LiAgNb2N3F3 (C2)

This crystal was modelled from Li2Nb2N3F3 (C2; itself made from LiOsO3 by substitution) by replacing 50% of the Li by Ag in an ordered pattern.

The geometry is from PBEsol (our DFT code, 420 eV cutoff) under symmetry constraints. Single-point runs followed with the hybrid HSE06@PBE (GPAW). Values from the machine-learned potential SevenNet-0 follow a separate relaxation.

Computing times, on virtual CPUs of a shared Intel Xeon (Granite Rapids) server
Method | k-points | One run
PBEsol (our DFT code) | 6×6×6 | 2.2 min on 1 CPU
r2SCAN (our DFT code) | 6×6×6 | 79 s on 1 CPU
HSE06@PBE (GPAW) | 3×3×3 | not given
SevenNet-0 | n/a | under 1 s on 1 CPU
One run is the wall time to compute the 10-atom cell from scratch, at fixed geometry with those k-points, plus any analysis of its bands, orbitals and charges, which differs between methods.

A machine-learned potential finds that this structure, once disturbed, distorts and gains at least 6 meV per atom.

data_LiAgNb2N3F3
_symmetry_space_group_name_H-M 'C2'
_symmetry_Int_Tables_number 5
_cell_length_a 9.192
_cell_length_b 5.793
_cell_length_c 5.743
_cell_angle_alpha 90
_cell_angle_beta 122.58
_cell_angle_gamma 90
loop_
_atom_site_label
_atom_site_fract_x
_atom_site_fract_y
_atom_site_fract_z
Ag1 0 0.2745 0.5
Li1 0 0.7743 0
N1 0.2204 0.4179 0.517
N2 0 0.1452 0
F1 0 0.8341 0.5
F2 0.3232 0.1296 0.0237
Nb1 0.2377 0.1884 0.2813

Li has 2 F at 1.90 and 1 N at 2.15 Å; Nb has 2 F at 2.04 to 2.20 and 3 N at 1.86 to 1.96 Å.

At 0 K, PBEsol finds it unstable, with imaginary vibration at the zone centre (down to 101i cm⁻¹).

Property | PBEsol | HSE06@PBE | SevenNet-0
Band gap (eV) | 1.25 | 2.39 | n/a
Formation energy (eV/atom) | −1.552 | n/a | −1.449
Volume per atom (Å³) | 12.88 | n/a | 13.85

In PBEsol the gap is nearly direct; the valence edge is mainly N p; the conduction edge is mainly Nb d.